Relaxed structures: Nb3HfO8

In Nb3HfO8, a fraction x of the Nb atoms was replaced by Ta. Every composition used one cell of 12 atoms with 3 of these sites, and the atoms and the lattice relaxed.

TaNb2HfO8 (Pmmm), relaxed in PBEsol (VASP):
{"group": "Pmmm", "cell": {"a": 3.002, "b": 6.852, "c": 6.928}, "sites": [["Hf", "1f", 0.5, 0.5, 0], ["Nb", "1d", 0.5, 0, 0.5], ["Nb", "1g", 0, 0.5, 0.5], ["O", "2m", 0, 0.2947, 0], ["O", "2n", 0, 0.2083, 0.5], ["O", "2s", 0.5, 0, 0.2037], ["O", "2t", 0.5, 0.5, 0.2968], ["Ta", "1a", 0, 0, 0]]}

Ta2NbHfO8 (Pmmm), unstable to distortion according to a learned potential, relaxed in PBEsol (VASP):
{"group": "Pmmm", "cell": {"a": 3.002, "b": 6.865, "c": 6.927}, "sites": [["Hf", "1f", 0.5, 0.5, 0], ["Nb", "1d", 0.5, 0, 0.5], ["O", "2m", 0, 0.2957, 0], ["O", "2n", 0, 0.2112, 0.5], ["O", "2s", 0.5, 0, 0.2043], ["O", "2t", 0.5, 0.5, 0.2992], ["Ta", "1a", 0, 0, 0], ["Ta", "1g", 0, 0.5, 0.5]]}

Ta3HfO8 (Pmmm), unstable to distortion according to a learned potential, relaxed in r2SCAN (VASP):
{"group": "Pmmm", "cell": {"a": 2.997, "b": 6.884, "c": 6.967}, "sites": [["Hf", "1f", 0.5, 0.5, 0], ["O", "2m", 0, 0.2949, 0], ["O", "2n", 0, 0.2099, 0.5], ["O", "2s", 0.5, 0, 0.2103], ["O", "2t", 0.5, 0.5, 0.2971], ["Ta", "1a", 0, 0, 0], ["Ta", "1d", 0.5, 0, 0.5], ["Ta", "1g", 0, 0.5, 0.5]]}
